Relaxed structures: GaAl2B2N5

In GaAl2B2N5, a fraction x of the Al atoms was replaced by In. Every composition used one cell of 10 atoms with 2 of these sites, and the atoms and the lattice relaxed.

GaAl2B2N5 (Cm), relaxed in r2SCAN (our DFT code):
{"group": "Cm", "cell": {"a": 14.965, "b": 2.881, "c": 4.176, "beta": 106.2}, "sites": [["Al", "2a", 0.2009, 0, 0.2005], ["Al", "2a", 0.3973, 0, 0.3973], ["B", "2a", 0.1056, 0.5, 0.6134], ["B", "2a", 0.2949, 0.5, 0.8042], ["Ga", "2a", 0.0015, 0, 0.0028], ["N", "2a", 0.0131, 0.5, 0.7188], ["N", "2a", 0.1035, 0, 0.3975], ["N", "2a", 0.1998, 0.5, 0.9118], ["N", "2a", 0.2998, 0, 0.592], ["N", "2a", 0.3836, 0.5, 0.1117]]}

GaAl2B2N5 (Cm), relaxed in LDA (CP2K):
{"group": "Cm", "cell": {"a": 14.859, "b": 2.851, "c": 4.147, "beta": 106.19}, "sites": [["Al", "2a", 0.2012, 0, 0.2002], ["Al", "2a", 0.3972, 0, 0.3983], ["B", "2a", 0.1059, 0.5, 0.6122], ["B", "2a", 0.2946, 0.5, 0.8029], ["Ga", "2a", 0.0013, 0, 0.0038], ["N", "2a", 0.0132, 0.5, 0.7169], ["N", "2a", 0.1041, 0, 0.3991], ["N", "2a", 0.1998, 0.5, 0.9111], ["N", "2a", 0.2997, 0, 0.5936], ["N", "2a", 0.383, 0.5, 0.1119]]}

GaAlInB2N5 (Cm), relaxed in PBEsol (our DFT code):
{"group": "Cm", "cell": {"a": 15.462, "b": 2.935, "c": 4.305, "beta": 106.11}, "sites": [["Al", "2a", 0.1963, 0, 0.1955], ["B", "2a", 0.1091, 0.5, 0.6257], ["B", "2a", 0.29, 0.5, 0.7929], ["Ga", "2a", 0.0064, 0, 0.0126], ["In", "2a", 0.3984, 0, 0.4068], ["N", "2a", 0.0257, 0.5, 0.7557], ["N", "2a", 0.1031, 0, 0.4091], ["N", "2a", 0.2007, 0.5, 0.9165], ["N", "2a", 0.2865, 0, 0.5879], ["N", "2a", 0.3837, 0.5, 0.0473]]}

GaAlInB2N5 (Cm), relaxed in LDA (CP2K):
{"group": "Cm", "cell": {"a": 15.389, "b": 2.917, "c": 4.276, "beta": 106.06}, "sites": [["Al", "2a", 0.1964, 0, 0.1962], ["B", "2a", 0.1094, 0.5, 0.6255], ["B", "2a", 0.2897, 0.5, 0.7926], ["Ga", "2a", 0.0066, 0, 0.0128], ["In", "2a", 0.3982, 0, 0.407], ["N", "2a", 0.0258, 0.5, 0.7546], ["N", "2a", 0.1037, 0, 0.4091], ["N", "2a", 0.2006, 0.5, 0.9186], ["N", "2a", 0.2861, 0, 0.5874], ["N", "2a", 0.3836, 0.5, 0.0461]]}

GaIn2B2N5 (Cm), unstable to distortion according to a learned potential, relaxed in PBEsol (our DFT code):
{"group": "Cm", "cell": {"a": 15.537, "b": 2.989, "c": 4.557, "beta": 106.86}, "sites": [["B", "2a", 0.1049, 0.5, 0.6224], ["B", "2a", 0.2939, 0.5, 0.7942], ["Ga", "2a", 0.0028, 0, 0.0092], ["In", "2a", 0.1958, 0, 0.1914], ["In", "2a", 0.4033, 0, 0.4055], ["N", "2a", 0.0263, 0.5, 0.7728], ["N", "2a", 0.0911, 0, 0.416], ["N", "2a", 0.2005, 0.5, 0.8621], ["N", "2a", 0.2985, 0, 0.6136], ["N", "2a", 0.3829, 0.5, 0.0627]]}
